Computed properties of In3Ga2PAs4 (Cm)

The starting structure is that of InAs (F-43m), with 1/5 of the As replaced by P and 2/5 of the In replaced by Ga in one ordered arrangement.

How was it computed?
Structure relaxed by r2SCAN in the program VASP. Also run on that structure: the hybrid HSE06 (VASP). Relaxed separately: PBEsol (Quantum ESPRESSO).

Computing times, on virtual CPUs of a shared Intel Xeon server
Method | k-points | One run
r2SCAN (VASP) | 7×7×7 | not given
PBEsol (Quantum ESPRESSO) | 7×7×7 | 5.6 min on 16 CPUs
mBJ (VASP) | 7×7×7 | not given
SCAN+rVV10 (VASP) | 7×7×7 | not given
B1WC (VASP) | 4×4×4 | not given
HSE06 (VASP) | 4×4×4 | not given
One run is the wall time to compute the 10-atom cell from scratch, at fixed geometry with those k-points, plus any analysis of its bands, orbitals and charges, which differs between methods.

The formation energy's elemental references include orthorhombic P.

What does the calculation predict?
Property | Method and value
Band gap (eV) | r2SCAN gives 0.47, HSE06 gives 0.83, PBEsol gives 0.00
Formation energy (eV/atom) | r2SCAN gives −0.405, PBEsol gives −0.239
Volume per atom (Å³) | r2SCAN gives 25.53, PBEsol gives 25.31
Harmonic-mean electron mass (m_e) | r2SCAN gives 0.034
Harmonic-mean hole mass (m_e) | r2SCAN gives 0.08

In r2SCAN the valence edge is mainly As p; the conduction edge is mainly As s, In s and Ga s. The tight-binding model GFN1-xTB has no result, as it failed a test of convergence.

What is known of its stability?
At 0 K, the machine-learned potential PET-OMAD-S finds no imaginary vibration in a supercell of 80 atoms.

Where are the atoms?
The crystal is monoclinic (Cm). Its primitive cell in fractional coordinates:
a, b, c = 4.16, 7.208, 9.329 Å; α, β, γ = 74.96°, 102.88°, 106.77°
P 0.1915 0.5884 0.7945
Ga 0.5966 0.0503 0.1429
Ga 0.0087 0.2574 0.7599
As 0.0053 0.0104 0.0002
As 0.7896 0.3829 0.1962
As 0.5987 0.8127 0.3848
As 0.4137 0.2044 0.623
In 0.3985 0.4419 0.3551
In 0.2018 0.8527 0.5508
In 0.7956 0.6489 0.9424